Crystal record: PtCu2NiSi4 (Pm)

This crystal was modelled from PtPd2NiSi4 (Pm; itself made from NiSi by substitution) by replacing Pd by Cu.

We optimised the atoms and lattice with plane-wave PBE, keeping the symmetry. For comparison we relaxed it with the machine-learned potential PET-OMat-S and r2SCAN.

Computing times, on virtual CPUs of a shared Intel Xeon (Granite Rapids) server
Method | k-points | One run
PBE | 7×11×7 | 2.1 min on 2 CPUs
r2SCAN | 7×11×7 | 2.5 min on 2 CPUs
PET-OMat-S | n/a | under 1 s on 1 CPU
One run is the wall time to compute the 8-atom cell from scratch, at fixed geometry with those k-points, plus any analysis of its bands, orbitals and charges, which differs between methods.

The density of states is a broadened average over interpolated bands, and can be 20% or more from the value at the Fermi level itself. The properties listed below are for a state with no moment on Ni.

The crystal is monoclinic (Pm). Its primitive cell in POSCAR format:
PtCu2NiSi4
1.0
5.3308 0 -0.0322
0 3.5144 0
-0.0347 0 5.8908
Si Ni Cu Pt
4 1 2 1
Direct
0.8318 0.5 0.5684
0.1695 0 0.404
0.3334 0.5 0.9362
0.6715 0 0.0839
0.9947 0.5 0.196
0.5044 0 0.6796
0.4896 0.5 0.3199
0.0051 0 0.8119

Property | PBE | PET-OMat-S | r2SCAN
Formation energy (eV/atom) | −0.235 | −0.225 | −0.208
Volume per atom (Å³) | 13.79 | 13.77 | 13.47
Bulk modulus (GPa) | n/a | 133 | n/a
Density of states at E_F (states/eV per atom) | 0.34 | n/a | 0.31

It has no band gap in PBE.

At 0 K, PET-OMat-S finds no imaginary vibration in a supercell of 64 atoms.